Ta3NbRu3Co (Amm2)

Ta3NbRu3Co was built from Ti3NbRu3Co (Amm2; itself made from TiRu by substitution) by replacing Ti by Ta.

Method
The geometry is from r2SCAN (VASP, 450 eV cutoff) under symmetry constraints. Single-point runs followed with BEEF-vdW (VASP). Values from PBEsol (VASP) and the machine-learned potential MACE-MPA-0 follow a separate relaxation.

Computing times, on virtual CPUs of a shared Intel Xeon server
Method | k-points | One run
r2SCAN (VASP) | 11×6×6 | not given
r2SCAN (GPAW) | 11×6×6 | 5 min on 8 CPUs
PBEsol (VASP) | 11×6×6 | not given
BEEF-vdW (VASP) | 11×6×6 | not given
MACE-MPA-0 | n/a | under 1 s on 1 CPU
PBEsol+DMFT (w2dynamics) | 12×6×6 | not given
One run is the wall time to compute the 8-atom cell from scratch, at fixed geometry with those k-points, plus any analysis of its bands, orbitals and charges, which differs between methods. DMFT's k-points and times are for primitive cells, which can have fewer atoms, and one run covers its bands and all the iterations of its loop.

The properties listed below are for a state with no moment on Co. BEEF-vdW is a GGA with nonlocal correlation for dispersion forces, fitted with surface chemistry in mind. The density of states is a broadened average over interpolated bands, and can be 20% or more from the value at the Fermi level itself.

Structure
data_Ta3NbRu3Co
_symmetry_space_group_name_H-M 'Amm2'
_symmetry_Int_Tables_number 38
_cell_length_a 3.074
_cell_length_b 8.777
_cell_length_c 9.137
_cell_angle_alpha 90
_cell_angle_beta 90
_cell_angle_gamma 90
loop_
_atom_site_label
_atom_site_fract_x
_atom_site_fract_y
_atom_site_fract_z
Ta1 0 0.231 0.2392
Ta2 0 0 0.5048
Co1 0.5 0 0.2896
Nb1 0 0 0.0052
Ru1 0.5 0.2468 0.4877
Ru2 0.5 0 0.7464

Properties
Property | r2SCAN | PBEsol | MACE-MPA-0 | BEEF-vdW
Formation energy (eV/atom) | −0.254 | −0.238 | −0.257 | n/a
Volume per atom (Å³) | 15.41 | 15.11 | 15.64 | n/a
Density of states at E_F (states/eV per atom) | 0.81 | 0.93 | n/a | 0.89

It has no band gap in r2SCAN. Dynamical mean-field theory (PBEsol+DMFT in w2dynamics; U = 7.3 eV and J = 0.88 eV on Co d; U = 3 eV and J = 0.48 eV on Nb d; U = 4.7 eV and J = 0.62 eV on Ru d) describes the paramagnet at 600 K. Such results depend on U and J. The paramagnet is a Fermi liquid. It has a mass enhancement of 1.2 and no large unscreened d moment.

Stability
At 0 K, MACE-MPA-0 finds it unstable against strain.